Relaxed structures: MgLa2Pt3Sn4

One point defect at a time was put into MgLa2Pt3Sn4: Mg-on-Sn antisite (site 3 of 3); La vacancy; Pt vacancy (4-fold site). The perfect cell has 30 atoms. Its lattice was held, and the atoms relaxed.

MgLa2Pt3Sn4 (P-4m2), relaxed in r2SCAN:
{"group": "P-4m2", "cell": {"a": 4.511, "c": 11.421}, "sites": [["La", "2g", 0, 0.5, 0.7465], ["Mg", "1a", 0, 0, 0], ["Pt", "1b", 0.5, 0.5, 0], ["Pt", "2g", 0, 0.5, 0.3721], ["Sn", "1c", 0.5, 0.5, 0.5], ["Sn", "1d", 0, 0, 0.5], ["Sn", "2g", 0, 0.5, 0.1418]]}

MgLa2Pt3Sn4 (P-4m2), relaxed in PBEsol:
{"group": "P-4m2", "cell": {"a": 4.467, "c": 11.385}, "sites": [["La", "2g", 0, 0.5, 0.7455], ["Mg", "1a", 0, 0, 0], ["Pt", "1b", 0.5, 0.5, 0], ["Pt", "2g", 0, 0.5, 0.3706], ["Sn", "1c", 0.5, 0.5, 0.5], ["Sn", "1d", 0, 0, 0.5], ["Sn", "2g", 0, 0.5, 0.1419]]}

A neutral Mg-on-Sn antisite (site 3 of 3) in MgLa2Pt3Sn4 (P-4m2), 30-atom cell, relaxed in r2SCAN:
30
Lattice="4.5108 4.5108 0 -9.0217 4.5108 0 0 0 11.4207" pbc="T T T"
Mg -0.005 0.227 0.016
Mg 0.005 4.284 0.016
Pt -2.255 6.766 0.01
Sn -6.77 4.518 1.613
Sn -2.252 4.504 1.613
Sn 2.255 4.511 1.618
La 0 2.255 2.934
La -4.489 6.767 2.873
La -0.022 6.766 2.873
Pt -6.771 4.509 4.252
Pt -2.251 4.512 4.252
Pt 2.255 4.511 4.276
Sn -2.285 2.266 5.724
Sn -4.511 4.511 5.706
Sn -0.009 4.541 5.732
Sn -6.737 6.755 5.724
Sn -2.255 6.766 5.716
Sn -4.502 8.991 5.732
Pt 0 2.255 7.115
Pt -4.532 2.284 7.223
Pt -4.489 6.738 7.223
La 2.255 4.511 8.434
La -6.703 4.455 8.529
La -2.319 4.566 8.529
Mg 0 2.255 9.645
Sn 0.069 6.66 9.88
Sn -4.58 6.872 9.88
Pt 2.1 2.227 11.386
Pt -2.1 2.284 11.386
Mg -4.511 4.511 11.402

A neutral Mg-on-Sn antisite (site 3 of 3) in MgLa2Pt3Sn4 (P-4m2), 30-atom cell, relaxed in PBEsol:
30
Lattice="4.4669 4.4669 0 -8.9338 4.4669 0 0 0 11.3849" pbc="T T T"
Mg -0.004 0.2 0.016
Mg 0.004 4.267 0.016
Sn -6.701 4.464 1.61
Sn -2.233 4.469 1.61
Sn 2.233 4.467 1.618
La 0 2.233 2.928
La -4.451 6.697 2.885
La -0.015 6.703 2.885
Pt -6.707 4.467 4.22
Pt -2.227 4.467 4.22
Pt 2.233 4.467 4.242
Sn -2.256 2.243 5.704
Sn -4.467 4.467 5.685
Sn -0.007 4.492 5.712
Sn -6.678 6.691 5.704
Sn -2.233 6.7 5.695
Sn -4.46 8.909 5.712
Pt 0 2.233 7.123
Pt -4.486 2.26 7.211
Pt -4.448 6.674 7.211
La 2.233 4.467 8.391
La -6.64 4.415 8.48
La -2.294 4.519 8.48
Mg 0 2.233 9.639
Sn 0.069 6.598 9.838
Sn -4.535 6.802 9.838
Pt 2.109 2.209 11.373
Pt -2.109 2.258 11.373
Mg -4.467 4.467 11.358
Pt -2.233 6.7 11.381

A neutral La vacancy in MgLa2Pt3Sn4 (P-4m2), 30-atom cell, relaxed in r2SCAN:
29
Lattice="4.5108 4.5108 0 -9.0217 4.5108 0 0 0 11.4207" pbc="T T T"
Mg -4.511 4.511 0.022
Mg 0.063 4.484 0.021
Mg 4.447 4.538 0.021
Pt -2.255 6.766 0.061
Sn -2.205 4.422 1.625
Sn -6.817 4.6 1.625
Sn 2.255 4.511 1.697
La -4.498 6.776 2.893
La -0.013 6.757 2.893
Pt -6.699 4.447 4.257
Pt 2.255 4.511 4.3
Pt -2.322 4.575 4.257
Sn 0.022 0.024 5.65
Sn 2.235 2.235 5.652
Sn -2.235 2.276 5.652
Sn -0.022 4.487 5.65
Sn -4.511 4.511 5.775
Sn -2.255 6.766 5.771
Pt 0 2.255 7.17
Pt 0.025 6.737 7.167
Pt -4.536 6.796 7.167
La -2.24 4.459 8.521
La 2.255 4.511 8.481
La -6.782 4.563 8.521
Sn 0 2.255 9.807
Sn -4.45 6.779 9.8
Sn -0.061 6.753 9.8
Pt -2.337 2.195 11.363
Pt -6.685 6.826 11.363

A neutral La vacancy in MgLa2Pt3Sn4 (P-4m2), 30-atom cell, relaxed in PBEsol:
29
Lattice="4.4669 4.4669 0 -8.9338 4.4669 0 0 0 11.3849" pbc="T T T"
Mg -4.467 4.467 0.033
Mg 0.069 4.465 0.004
Mg 4.398 4.469 0.004
Pt -2.233 6.7 0.078
Sn -2.171 4.363 1.62
Sn -6.763 4.57 1.62
Sn 2.233 4.467 1.694
La -4.443 6.703 2.9
La -0.024 6.698 2.9
Pt -6.631 4.4 4.227
Pt -2.303 4.534 4.227
Pt 2.233 4.467 4.272
Sn -2.216 2.254 5.637
Sn -0.023 4.446 5.636
Sn -8.911 4.488 5.636
Sn -6.717 6.68 5.637
Sn -4.467 4.467 5.762
Sn -2.233 6.7 5.761
Pt 0 2.233 7.166
Pt -4.495 6.732 7.161
Pt 0.028 6.669 7.161
La 2.233 4.467 8.441
La -2.217 4.409 8.48
La -6.717 4.525 8.48
Sn 0 2.233 9.781
Sn -4.393 6.699 9.762
Sn -0.074 6.701 9.762
Pt -2.317 2.169 11.324
Pt -6.616 6.765 11.324

A neutral Pt vacancy (4-fold site) in MgLa2Pt3Sn4 (P-4m2), 30-atom cell, relaxed in r2SCAN:
{"group": "C222", "cell": {"a": 6.379, "b": 19.138, "c": 11.421}, "sites": [["La", "4k", 0.25, 0.25, 0.7438], ["La", "8l", 0.2488, 0.0833, 0.2569], ["Mg", "2a", 0, 0, 0], ["Mg", "4g", 0, 0.3301, 0], ["Pt", "4g", 0, 0.1692, 0], ["Pt", "4k", 0.25, 0.25, 0.3738], ["Pt", "8l", 0.249, 0.0833, 0.6276], ["Sn", "2c", 0, 0.5, 0.5], ["Sn", "2d", 0, 0, 0.5], ["Sn", "4h", 0, 0.1665, 0.5], ["Sn", "4h", 0, 0.3337, 0.5], ["Sn", "4k", 0.25, 0.25, 0.1444], ["Sn", "8l", 0.2467, 0.086, 0.8583]]}

A neutral Pt vacancy (4-fold site) in MgLa2Pt3Sn4 (P-4m2), 30-atom cell, relaxed in PBEsol:
{"group": "C222", "cell": {"a": 6.317, "b": 18.951, "c": 11.385}, "sites": [["La", "4k", 0.25, 0.25, 0.7433], ["La", "8l", 0.2471, 0.0836, 0.258], ["Mg", "2a", 0, 0, 0], ["Mg", "4g", 0, 0.3296, 0], ["Pt", "4g", 0, 0.1686, 0], ["Pt", "4k", 0.25, 0.25, 0.3726], ["Pt", "8l", 0.249, 0.0832, 0.6296], ["Sn", "2c", 0, 0.5, 0.5], ["Sn", "2d", 0, 0, 0.5], ["Sn", "4h", 0, 0.1664, 0.5], ["Sn", "4h", 0, 0.3339, 0.5], ["Sn", "4k", 0.25, 0.25, 0.1447], ["Sn", "8l", 0.2496, 0.415, 0.859]]}
